Relaxed structures: TiO2

Biaxial strain was applied to TiO2 in the (001) plane. Positive strain is tensile. The atoms and the rest of the lattice relaxed, so that the only stress is the imposed one.

TiO2 (P21/c), -1.5% biaxial strain in the (001) plane, relaxed in PBEsol:
{"group": "P2_1/c", "cell": {"a": 4.708, "b": 4.788, "c": 5.051, "beta": 99.25}, "sites": [["O", "4e", 0.0602, 0.7419, 0.5306], ["O", "4e", 0.4352, 0.1763, 0.6498], ["Ti", "4e", 0.2201, 0.0532, 0.2865]]}

TiO2 (P21/c), -1.5% biaxial strain in the (001) plane, relaxed in r2SCAN:
{"group": "P2_1/c", "cell": {"a": 4.732, "b": 4.794, "c": 5.09, "beta": 98.98}, "sites": [["O", "4e", 0.0574, 0.7432, 0.5375], ["O", "4e", 0.4375, 0.1831, 0.6435], ["Ti", "4e", 0.2223, 0.0518, 0.2857]]}

TiO2 (P21/c), -1.5% biaxial strain in the (001) plane, relaxed in HSE06:
{"group": "P2_1/c", "cell": {"a": 4.724, "b": 4.776, "c": 5.07, "beta": 99.07}, "sites": [["O", "4e", 0.0553, 0.7432, 0.5394], ["O", "4e", 0.438, 0.1844, 0.6416], ["Ti", "4e", 0.2234, 0.052, 0.2859]]}

TiO2 (P21/c), +1.5% biaxial strain in the (001) plane, relaxed in PBEsol:
{"group": "P2_1/c", "cell": {"a": 4.852, "b": 4.934, "c": 4.964, "beta": 100.94}, "sites": [["O", "4e", 0.0517, 0.7405, 0.5325], ["O", "4e", 0.4347, 0.1685, 0.6562], ["Ti", "4e", 0.2229, 0.0572, 0.2859]]}

TiO2 (P21/c), +1.5% biaxial strain in the (001) plane, relaxed in r2SCAN:
{"group": "P2_1/c", "cell": {"a": 4.876, "b": 4.94, "c": 5.008, "beta": 100.86}, "sites": [["O", "4e", 0.0489, 0.7406, 0.5395], ["O", "4e", 0.4364, 0.1739, 0.6501], ["Ti", "4e", 0.2242, 0.0579, 0.2844]]}

TiO2 (P21/c), +1.5% biaxial strain in the (001) plane, relaxed in HSE06:
{"group": "P2_1/c", "cell": {"a": 4.869, "b": 4.921, "c": 5.06, "beta": 101.68}, "sites": [["O", "4e", 0.0403, 0.7378, 0.5564], ["O", "4e", 0.4427, 0.1815, 0.6394], ["Ti", "4e", 0.2276, 0.0642, 0.2785]]}

TiO2 (P21/c), +3% biaxial strain in the (001) plane, relaxed in PBEsol (doubtful):
{"group": "P2_1/c", "cell": {"a": 4.924, "b": 5.007, "c": 4.963, "beta": 102.16}, "sites": [["O", "4e", 0.0444, 0.7382, 0.5425], ["O", "4e", 0.4369, 0.1679, 0.6547], ["Ti", "4e", 0.2253, 0.0622, 0.2826]]}

TiO2 (P21/c), +3% biaxial strain in the (001) plane, other dimensions held, relaxed in PBEsol:
{"group": "P2_1/c", "cell": {"a": 4.924, "b": 5.007, "c": 5.007, "beta": 100.35}, "sites": [["O", "4e", 0.0426, 0.7372, 0.5461], ["O", "4e", 0.4374, 0.1739, 0.6476], ["Ti", "4e", 0.2257, 0.0629, 0.281]]}

TiO2 (P21/c), +3% biaxial strain in the (001) plane, other dimensions held, relaxed in r2SCAN:
{"group": "P2_1/c", "cell": {"a": 4.948, "b": 5.013, "c": 5.045, "beta": 100.17}, "sites": [["O", "4e", 0.0391, 0.7365, 0.555], ["O", "4e", 0.4391, 0.1788, 0.6416], ["Ti", "4e", 0.2274, 0.0642, 0.2789]]}

TiO2 (P21/c), +3% biaxial strain in the (001) plane, other dimensions held, relaxed in HSE06:
{"group": "P2_1/c", "cell": {"a": 4.94, "b": 4.994, "c": 5.029, "beta": 100.34}, "sites": [["O", "4e", 0.0335, 0.7338, 0.5629], ["O", "4e", 0.4415, 0.181, 0.6375], ["Ti", "4e", 0.2294, 0.0675, 0.276]]}
